Cubic NbV from first principles

NbV was built from NbW (Pm-3m; itself made from W by substitution) by replacing W by V.

How was it computed?
We optimised the atoms and lattice with plane-wave PBEsol in GPAW, keeping the symmetry. For comparison we relaxed it with the machine-learned potential PET-OMat-S and rVV10 (VASP).

Computing times, on virtual CPUs of a shared server
Method | k-points | One run
PBEsol (GPAW) | 13×13×13 | 21 s on 2 CPUs
rVV10 (VASP) | 13×13×13 | not given
SCAN (VASP) | 13×13×13 | not given
PET-OMat-S | n/a | under 1 s on 1 CPU
One run is the wall time to compute the 2-atom cell from scratch, at fixed geometry with those k-points, plus any analysis of its bands, orbitals and charges, which differs between methods.

A machine-learned potential finds that this structure, once disturbed, distorts and gains at least 8 meV per atom. The density of states is a broadened average over interpolated bands, and can be 20% or more from the value at the Fermi level itself.

Where are the atoms?
The crystal is cubic (Pm-3m). Its primitive cell in POSCAR format:
NbV
1.0
3.1286 0 0
0 3.1286 0
0 0 3.1286
Nb V
1 1
Direct
0 0 0
0.5 0.5 0.5

What does the calculation predict?
Property | PBEsol | PET-OMat-S | rVV10
Formation energy (eV/atom) | 0.052 | 0.064 | 0.051
Volume per atom (Å³) | 15.31 | 15.95 | 16.11
Bulk modulus (GPa) | 185 | n/a | n/a
Density of states at E_F (states/eV per atom) | 1.79 | n/a | 1.88

It has no band gap in PBEsol, and the states at the Fermi level are mainly V d and Nb d.

What has been measured?
The measured C11 is 226.7 GPa (Feng et al., 2022; on samples of about this composition whose sites are disordered), while PBEsol gives 266 GPa. The measured C12 is 117.4 GPa (Feng et al., 2022; on samples of about this composition whose sites are disordered), while PBEsol gives 145 GPa. The measured C44 is 32 GPa (Feng et al., 2022; on samples of about this composition whose sites are disordered), while PBEsol gives 10 GPa. The measured bulk modulus is 153.8 GPa (Feng et al., 2022; on samples of about this composition whose sites are disordered), while PBEsol gives 185 GPa.

What is known of its stability?
At 0 K, PBEsol finds no imaginary vibration at the zone centre, though PET-OMat-S finds it unstable against strain. In PBEsol it is unstable against its elements.